Cubic SrFe2SnO6 from first principles

SrFe2SnO6 was modelled from PbTi2SnO6 (Fmmm; itself made from PbTiO3 by substitution) by replacing Pb by Sr, then replacing Ti by Fe.

Method
Structure relaxed by PBEsol in the program VASP. Relaxed separately: the machine-learned potential PET-OMat-S.

Computing times, on virtual CPUs of a shared server
Method | k-points | One run
PBEsol (VASP) | 8×8×8 | 3.2 min on 2 CPUs
PET-OMat-S | n/a | under 1 s on 1 CPU
One run is the wall time to compute the 10-atom cell from scratch, at fixed geometry with those k-points, plus any analysis of its bands, orbitals and charges, which differs between methods.

A machine-learned potential finds that this structure, once disturbed, distorts and gains at least 276 meV per atom. The density of states is a broadened average over interpolated bands, and can be 20% or more from the value at the Fermi level itself. PBEsol often misses the gap of magnetic compounds like this one. Bulk SrFe2SnO6 was computed with parallel spins. At its relaxed geometry under PBEsol, the lower of two antiparallel starts ends about 70 meV per magnetic atom higher, and no other order was tried.

Structure
The crystal is cubic (Fm-3m). Its primitive cell in extended XYZ format, in Å:
10
Lattice="0 3.7824 3.7824 3.7824 0 3.7824 3.7824 3.7824 0" pbc="T T T"
O 0 1.891 1.891
O 1.891 1.891 0
O 1.891 0 1.891
O 3.782 1.891 1.891
O 1.891 1.891 3.782
O 1.891 3.782 1.891
Fe 1.891 1.891 1.891
Fe 5.674 5.674 5.674
Sn 3.782 3.782 3.782
Sr 0 0 0

Properties
Property | Method and value
Formation energy (eV/atom) | PBEsol gives −1.645
Spin moment per atom (μB) | PBEsol gives 0.62
Volume per atom (Å³) | PBEsol gives 10.82, PET-OMat-S gives 11.80
Bulk modulus (GPa) | PET-OMat-S gives 136
Density of states at E_F (states/eV per atom) | PBEsol gives 0.36

It has no band gap in PBEsol, and the states at the Fermi level are mainly Fe d and O p.

Stability
At 0 K, PET-OMat-S finds it unstable, with imaginary vibration at the zone centre (down to 201i cm⁻¹).